Relaxed structures: Hf6NO

One point defect at a time was put into Hf6NO: N vacancy; Hf vacancy. The perfect cell has 32 atoms. Its lattice was held, and the atoms relaxed.

A neutral N vacancy in Hf6NO (R-3), 32-atom cell, relaxed in r2SCAN:
{"group": "R-3", "cell": {"a": 11.119, "c": 15.459}, "sites": [["Hf", "18f", 0.0005, 0.8291, 0.7518], ["Hf", "18f", 0.0005, 0.1671, 0.5811], ["Hf", "18f", 0.001, 0.3292, 0.7508], ["Hf", "18f", 0.0063, 0.169, 0.9159], ["N", "9d", 0, 0.5, 0.5], ["O", "3a", 0, 0, 0], ["O", "9e", 0, 0.5, 0]]}

A neutral N vacancy in Hf6NO (R-3), 32-atom cell, relaxed in PBEsol:
{"group": "R-3", "cell": {"a": 11.03, "c": 15.36}, "sites": [["Hf", "18f", 0.0005, 0.8295, 0.7517], ["Hf", "18f", 0.0007, 0.1671, 0.5811], ["Hf", "18f", 0.001, 0.3297, 0.7506], ["Hf", "18f", 0.0054, 0.1688, 0.9159], ["N", "9d", 0, 0.5, 0.5], ["O", "3a", 0, 0, 0], ["O", "9e", 0, 0.5, 0]]}

A neutral Hf vacancy in Hf6NO (R-3), 32-atom cell, relaxed in r2SCAN:
31
Lattice="0 6.4196 5.153 -5.5595 3.2098 -5.153 -5.5595 -3.2098 5.153" pbc="T T T"
Hf -7.487 3.202 -1.374
Hf -4.613 1.585 -1.314
Hf -4.647 4.85 -1.289
O -8.296 4.733 0.024
O -2.816 4.825 0.018
Hf -3.753 -0.093 1.278
Hf -9.321 -0.024 1.298
Hf -0.923 1.626 1.304
Hf -9.346 3.213 1.307
Hf -3.778 3.284 1.323
Hf -6.457 4.72 1.33
Hf -3.64 6.467 1.294
Hf -6.52 8.038 1.317
N -8.304 -1.532 2.558
N -5.52 3.204 2.608
N -0.018 3.223 2.576
Hf -4.626 -1.618 3.847
Hf -7.338 3.134 3.815
Hf -1.833 6.48 3.839
Hf -7.475 -0.024 3.921
Hf -4.641 1.648 3.86
Hf -1.799 3.173 3.878
Hf -10.221 4.798 3.854
Hf -4.612 4.813 3.867
Hf -7.378 6.514 3.889
O -5.524 6.415 5.112
O -0.018 6.407 5.157
Hf -6.489 1.573 6.424
Hf -3.641 3.201 6.447
Hf -6.494 4.877 6.423
N -2.816 4.799 7.714

A neutral Hf vacancy in Hf6NO (R-3), 32-atom cell, relaxed in PBEsol:
31
Lattice="0 6.3682 5.12 -5.515 3.1841 -5.12 -5.515 -3.1841 5.12" pbc="T T T"
Hf -7.421 3.176 -1.361
Hf -4.575 1.579 -1.294
Hf -4.61 4.81 -1.28
O -8.24 4.712 0.016
O -2.787 4.79 0.017
Hf -3.715 -0.086 1.266
Hf -9.242 -0.021 1.297
Hf -0.918 1.612 1.295
Hf -9.264 3.183 1.291
Hf -3.736 3.251 1.316
Hf -6.41 4.67 1.311
Hf -3.618 6.415 1.288
Hf -6.464 7.966 1.307
N -8.245 -1.532 2.547
N -5.483 3.17 2.584
N -0.014 3.197 2.558
Hf -4.589 -1.604 3.822
Hf -4.602 1.627 3.828
Hf -7.283 3.117 3.796
Hf -1.79 3.152 3.849
Hf -10.131 4.76 3.83
Hf -4.576 4.776 3.841
Hf -1.824 6.422 3.82
Hf -7.408 -0.021 3.892
Hf -7.323 6.453 3.861
O -5.49 6.372 5.088
O -0.014 6.355 5.124
Hf -6.431 1.57 6.385
Hf -3.62 3.173 6.403
Hf -6.447 4.849 6.39
N -2.789 4.758 7.664
